Relaxed structures: CuAlTe2

In CuAlTe2, one Cu atom in 8 was replaced by Mn, Fe or Ni. All runs used one cell of 32 atoms, in which the atoms and the lattice relaxed.

Mn substituting for Cu in CuAlTe2 (I-42d), 1 in 8, spin-polarized, relaxed in r2SCAN:
{"group": "I-4", "cell": {"a": 8.594, "c": 24.043}, "sites": [["Al", "4e", 0, 0, 0.2507], ["Al", "4f", 0, 0.5, 0.5003], ["Al", "8g", 0.2473, 0.25, 0.126], ["Cu", "2a", 0, 0, 0], ["Cu", "2c", 0, 0.5, 0.25], ["Cu", "2d", 0, 0.5, 0.75], ["Cu", "8g", 0.2449, 0.7506, 0.126], ["Mn", "2b", 0, 0, 0.5], ["Te", "8g", 0.003, 0.7543, 0.0623], ["Te", "8g", 0.004, 0.253, 0.8118], ["Te", "8g", 0.0044, 0.2548, 0.3124], ["Te", "8g", 0.0049, 0.7495, 0.5655]]}

Mn substituting for Cu in CuAlTe2 (I-42d), 1 in 8, spin-polarized, relaxed in PBEsol:
{"group": "I-4", "cell": {"a": 8.511, "c": 23.927}, "sites": [["Al", "4e", 0, 0, 0.2506], ["Al", "4f", 0, 0.5, 0.5001], ["Al", "8g", 0.2481, 0.2498, 0.1259], ["Cu", "2a", 0, 0, 0], ["Cu", "2c", 0, 0.5, 0.25], ["Cu", "2d", 0, 0.5, 0.75], ["Cu", "8g", 0.2453, 0.7504, 0.1258], ["Mn", "2b", 0, 0, 0.5], ["Te", "8g", 0.0049, 0.7564, 0.0623], ["Te", "8g", 0.0066, 0.2568, 0.3124], ["Te", "8g", 0.0066, 0.2552, 0.8119], ["Te", "8g", 0.0072, 0.7527, 0.5649]]}

Fe substituting for Cu in CuAlTe2 (I-42d), 1 in 8, spin-polarized, relaxed in r2SCAN:
{"group": "I-4", "cell": {"a": 8.561, "c": 24.029}, "sites": [["Al", "4e", 0, 0, 0.2505], ["Al", "4f", 0, 0.5, 0.0002], ["Al", "8g", 0.249, 0.7509, 0.8745], ["Cu", "2a", 0, 0, 0], ["Cu", "2c", 0, 0.5, 0.25], ["Cu", "2d", 0, 0.5, 0.75], ["Cu", "8g", 0.2487, 0.75, 0.1252], ["Fe", "2b", 0, 0, 0.5], ["Te", "8g", 0.0037, 0.7543, 0.0625], ["Te", "8g", 0.004, 0.2544, 0.3126], ["Te", "8g", 0.004, 0.7521, 0.5634], ["Te", "8g", 0.0048, 0.2535, 0.8121]]}

Fe substituting for Cu in CuAlTe2 (I-42d), 1 in 8, spin-polarized, relaxed in PBEsol:
{"group": "I-4", "cell": {"a": 8.489, "c": 23.876}, "sites": [["Al", "4e", 0, 0, 0.25], ["Al", "4f", 0, 0.5, 0.0003], ["Al", "8g", 0.2497, 0.7501, 0.8747], ["Cu", "2a", 0, 0, 0], ["Cu", "2c", 0, 0.5, 0.25], ["Cu", "2d", 0, 0.5, 0.75], ["Cu", "8g", 0.2492, 0.7494, 0.125], ["Fe", "2b", 0, 0, 0.5], ["Te", "8g", 0.0056, 0.7564, 0.0626], ["Te", "8g", 0.0062, 0.2562, 0.3124], ["Te", "8g", 0.0065, 0.7568, 0.5626], ["Te", "8g", 0.007, 0.2562, 0.8124]]}

Ni substituting for Cu in CuAlTe2 (I-42d), 1 in 8, spin-polarized, relaxed in r2SCAN:
{"group": "I-4", "cell": {"a": 8.531, "c": 23.999}, "sites": [["Al", "4e", 0, 0, 0.2495], ["Al", "4f", 0, 0.5, 0], ["Al", "8g", 0.2485, 0.2492, 0.6246], ["Cu", "2a", 0, 0, 0], ["Cu", "2c", 0, 0.5, 0.25], ["Cu", "2d", 0, 0.5, 0.75], ["Cu", "8g", 0.2488, 0.7506, 0.6246], ["Ni", "2b", 0, 0, 0.5], ["Te", "8g", 0.0039, 0.7542, 0.0626], ["Te", "8g", 0.0042, 0.255, 0.813], ["Te", "8g", 0.0043, 0.2538, 0.3124], ["Te", "8g", 0.0051, 0.7585, 0.5612]]}

Ni substituting for Cu in CuAlTe2 (I-42d), 1 in 8, spin-polarized, relaxed in PBEsol:
{"group": "I-4", "cell": {"a": 8.458, "c": 23.878}, "sites": [["Al", "4e", 0, 0, 0.2495], ["Al", "4f", 0, 0.5, 0.5004], ["Al", "8g", 0.2475, 0.2492, 0.6243], ["Cu", "2a", 0, 0, 0], ["Cu", "2c", 0, 0.5, 0.25], ["Cu", "2d", 0, 0.5, 0.75], ["Cu", "8g", 0.2489, 0.7505, 0.6246], ["Ni", "2b", 0, 0, 0.5], ["Te", "8g", 0.0058, 0.756, 0.0625], ["Te", "8g", 0.0062, 0.2572, 0.813], ["Te", "8g", 0.0063, 0.2559, 0.3124], ["Te", "8g", 0.008, 0.7623, 0.5609]]}
